Relaxed structures: ZrTi2N3

In ZrTi2N3, one Ti atom in 10 was replaced by V, Mn or Hf. All runs used one cell of 30 atoms, in which the atoms and the lattice relaxed.

ZrTi2N3 (I4/mmm), relaxed in PBE:
{"group": "I4/mmm", "cell": {"a": 3.108, "c": 13.145}, "sites": [["N", "2b", 0, 0, 0.5], ["N", "4e", 0, 0, 0.1698], ["Ti", "4e", 0, 0, 0.3262], ["Zr", "2a", 0, 0, 0]]}

V substituting for Ti in ZrTi2N3 (I4/mmm), 1 in 10, spin-polarized, relaxed in PBE:
{"group": "I4", "cell": {"a": 6.942, "c": 13.126}, "sites": [["N", "2a", 0, 0, 0.0302], ["N", "2a", 0, 0, 0.3695], ["N", "2a", 0, 0, 0.7007], ["N", "8c", 0.0999, 0.3006, 0.5301], ["N", "8c", 0.1, 0.3004, 0.2002], ["N", "8c", 0.1004, 0.3007, 0.8698], ["Ti", "2a", 0, 0, 0.8752], ["Ti", "8c", 0.1007, 0.299, 0.3743], ["Ti", "8c", 0.1077, 0.3023, 0.0264], ["V", "2a", 0, 0, 0.5248], ["Zr", "2a", 0, 0, 0.1985], ["Zr", "8c", 0.1002, 0.2995, 0.6995]]}

V substituting for Ti in ZrTi2N3 (I4/mmm), 1 in 10, spin-polarized, relaxed in r2SCAN (doubtful):
{"group": "I4", "cell": {"a": 6.928, "c": 13.111}, "sites": [["N", "2a", 0, 0, 0.0301], ["N", "2a", 0, 0, 0.3692], ["N", "2a", 0, 0, 0.7011], ["N", "8c", 0.0994, 0.3018, 0.5301], ["N", "8c", 0.0999, 0.3001, 0.2001], ["N", "8c", 0.1, 0.301, 0.8695], ["Ti", "2a", 0, 0, 0.8752], ["Ti", "8c", 0.1031, 0.3007, 0.3744], ["Ti", "8c", 0.1067, 0.3003, 0.0258], ["V", "2a", 0, 0, 0.5285], ["Zr", "2a", 0, 0, 0.1982], ["Zr", "8c", 0.1006, 0.3001, 0.6996]]}

Mn substituting for Ti in ZrTi2N3 (I4/mmm), 1 in 10, spin-polarized, relaxed in PBE:
{"group": "I4", "cell": {"a": 6.957, "c": 13.163}, "sites": [["Mn", "2a", 0, 0, 0.5238], ["N", "2a", 0, 0, 0.0296], ["N", "2a", 0, 0, 0.367], ["N", "2a", 0, 0, 0.7064], ["N", "8c", 0.0998, 0.3001, 0.2], ["N", "8c", 0.1006, 0.3005, 0.8699], ["N", "8c", 0.1012, 0.3077, 0.5301], ["Ti", "2a", 0, 0, 0.8755], ["Ti", "8c", 0.1009, 0.3001, 0.3746], ["Ti", "8c", 0.1083, 0.3009, 0.0264], ["Zr", "2a", 0, 0, 0.197], ["Zr", "8c", 0.1002, 0.2996, 0.6992]]}

Mn substituting for Ti in ZrTi2N3 (I4/mmm), 1 in 10, spin-polarized, relaxed in r2SCAN:
{"group": "I4", "cell": {"a": 6.941, "c": 13.139}, "sites": [["Mn", "2a", 0, 0, 0.5268], ["N", "2a", 0, 0, 0.0297], ["N", "2a", 0, 0, 0.3667], ["N", "2a", 0, 0, 0.7052], ["N", "8c", 0.0998, 0.3, 0.2001], ["N", "8c", 0.1002, 0.3007, 0.8696], ["N", "8c", 0.1007, 0.3078, 0.5302], ["Ti", "2a", 0, 0, 0.8752], ["Ti", "8c", 0.1028, 0.3016, 0.3747], ["Ti", "8c", 0.1057, 0.2991, 0.0258], ["Zr", "2a", 0, 0, 0.1977], ["Zr", "8c", 0.1006, 0.3002, 0.6993]]}

Hf substituting for Ti in ZrTi2N3 (I4/mmm), 1 in 10, relaxed in PBE:
{"group": "I4", "cell": {"a": 6.982, "c": 13.207}, "sites": [["Hf", "2a", 0, 0, 0.5279], ["N", "2a", 0, 0, 0.0299], ["N", "2a", 0, 0, 0.3671], ["N", "2a", 0, 0, 0.7012], ["N", "8c", 0.1003, 0.2998, 0.1996], ["N", "8c", 0.1005, 0.3038, 0.5306], ["N", "8c", 0.1006, 0.2999, 0.8703], ["Ti", "2a", 0, 0, 0.8718], ["Ti", "8c", 0.0932, 0.2957, 0.0257], ["Ti", "8c", 0.1037, 0.3049, 0.3719], ["Zr", "2a", 0, 0, 0.2013], ["Zr", "8c", 0.1009, 0.3019, 0.7021]]}

Hf substituting for Ti in ZrTi2N3 (I4/mmm), 1 in 10, relaxed in r2SCAN:
{"group": "I4", "cell": {"a": 6.961, "c": 13.175}, "sites": [["Hf", "2a", 0, 0, 0.5275], ["N", "2a", 0, 0, 0.0301], ["N", "2a", 0, 0, 0.3673], ["N", "2a", 0, 0, 0.7007], ["N", "8c", 0.1003, 0.2998, 0.1996], ["N", "8c", 0.1003, 0.3031, 0.5308], ["N", "8c", 0.1009, 0.3, 0.8701], ["Ti", "2a", 0, 0, 0.8722], ["Ti", "8c", 0.0929, 0.2955, 0.0253], ["Ti", "8c", 0.1044, 0.3054, 0.3723], ["Zr", "2a", 0, 0, 0.2016], ["Zr", "8c", 0.1009, 0.302, 0.7021]]}
